Relaxed structures: Bi2Sb4Se3Te6

Sheets with different numbers of layers were taken from layered Bi2Sb4Se3Te6, stacked as in the bulk. Each sheet stands free in vacuum, and its atoms and in-plane lattice relaxed.

Bi2Sb4Se3Te6 (Cm), relaxed in rVV10:
{"group": "Cm", "cell": {"a": 20.371, "b": 4.328, "c": 14.219, "beta": 128.25}, "sites": [["Bi", "2a", 0.1412, 0, 0.9642], ["Bi", "2a", 0.3091, 0.5, 0.2986], ["Sb", "2a", 0.0258, 0.5, 0.37], ["Sb", "2a", 0.192, 0, 0.7021], ["Sb", "2a", 0.3593, 0.5, 0.0339], ["Sb", "2a", 0.4737, 0, 0.63], ["Se", "2a", 0.0013, 0, 0.5012], ["Se", "2a", 0.1684, 0.5, 0.8331], ["Se", "2a", 0.3347, 0, 0.1652], ["Te", "2a", 0.0471, 0, 0.24], ["Te", "2a", 0.117, 0.5, 0.0962], ["Te", "2a", 0.2126, 0.5, 0.5718], ["Te", "2a", 0.2879, 0, 0.434], ["Te", "2a", 0.3799, 0, 0.9034], ["Te", "2a", 0.45, 0.5, 0.7562]]}

A sheet of Bi2Sb4Se3Te6 (Cm), 1 layer, relaxed in r2SCAN+D3(BJ):
15
Lattice="11.1754 0.0017 0 -0.7966 4.1421 0 0 0 20.2642" pbc="T T F"
Te 2.406 0.463 6.578
Te 9.578 1.842 6.563
Te 5.595 3.224 6.572
Sb 7.19 1.383 8.283
Sb 3.212 2.765 8.293
Sb 10.371 4.142 8.273
Se 4.799 0.923 10.077
Se 0.795 2.301 10.06
Se 7.984 3.683 10.057
Bi 2.401 0.462 11.911
Bi 9.571 1.841 11.92
Sb 5.566 3.218 11.919
Te 7.106 1.367 13.644
Te 3.263 2.775 13.677
Te 10.375 4.143 13.721

A sheet of Bi2Sb4Se3Te6 (Cm), 1 layer, relaxed in rVV10:
15
Lattice="11.3659 0.0002 0 -0.8108 4.2156 0 0 0 20.2642" pbc="T T F"
Te 2.447 0.471 6.502
Te 9.744 1.874 6.489
Te 5.69 3.28 6.496
Sb 7.313 1.407 8.239
Sb 3.266 2.814 8.248
Sb 10.551 4.215 8.231
Se 4.88 0.939 10.078
Se 0.809 2.341 10.065
Se 8.118 3.747 10.062
Bi 2.439 0.469 11.956
Bi 9.732 1.872 11.962
Sb 5.662 3.275 11.959
Te 7.23 1.39 13.719
Te 3.312 2.823 13.751
Te 10.549 4.215 13.793

A sheet of Bi2Sb4Se3Te6 (Cm), 2 layers, relaxed in r2SCAN+D3(BJ):
30
Lattice="11.1882 0.001 0 -0.7978 4.1481 0 0 0 30.3683" pbc="T T F"
Te 2.409 0.463 6.534
Te 9.589 1.844 6.516
Te 5.6 3.228 6.524
Sb 7.196 1.384 8.23
Sb 3.213 2.769 8.243
Sb 10.379 4.147 8.223
Se 4.811 0.925 10.026
Se 0.798 2.304 10.005
Se 7.991 3.688 10.004
Bi 2.405 0.463 11.848
Bi 9.581 1.843 11.856
Sb 5.573 3.223 11.858
Te 7.119 1.369 13.587
Te 3.263 2.778 13.618
Te -0.001 0 13.656
Te 4.799 0.923 16.749
Te 0.819 2.308 16.741
Te 7.98 3.686 16.72
Sb 9.58 1.842 18.43
Sb 2.416 0.465 18.462
Sb 5.602 3.228 18.458
Se 7.199 1.385 20.214
Se 3.204 2.767 20.237
Se 10.377 4.147 20.214
Sb 4.773 0.918 22.076
Bi 0.804 2.305 22.061
Bi 7.986 3.687 22.077
Te 2.464 0.474 23.823
Te 5.514 3.211 23.797
Te 9.588 1.844 23.874

A sheet of Bi2Sb4Se3Te6 (Cm), 2 layers, relaxed in rVV10:
30
Lattice="11.4091 0.0003 0 -0.8138 4.2314 0 0 0 30.3683" pbc="T T F"
Te 2.457 0.472 6.487
Te 9.781 1.881 6.469
Te 5.71 3.292 6.476
Sb 7.337 1.411 8.209
Sb 3.276 2.824 8.221
Sb 10.586 4.23 8.203
Se 0.816 2.351 10.032
Se 8.148 3.761 10.032
Se 4.909 0.944 10.051
Bi 2.452 0.472 11.909
Bi 9.771 1.879 11.914
Sb 5.687 3.288 11.923
Te 0.001 0 13.747
Te 7.272 1.399 13.686
Te 3.319 2.832 13.714
Te 0.833 2.354 16.642
Te 8.136 3.759 16.622
Te 4.892 0.941 16.654
Sb 2.462 0.473 18.399
Sb 9.77 1.879 18.368
Sb 5.711 3.292 18.396
Se 7.338 1.411 20.197
Se 3.264 2.822 20.215
Se 10.579 4.229 20.196
Sb 4.869 0.937 22.094
Bi 0.818 2.351 22.082
Bi 8.143 3.76 22.095
Te 5.626 3.276 23.843
Te 2.507 0.482 23.869
Te 9.776 1.88 23.916
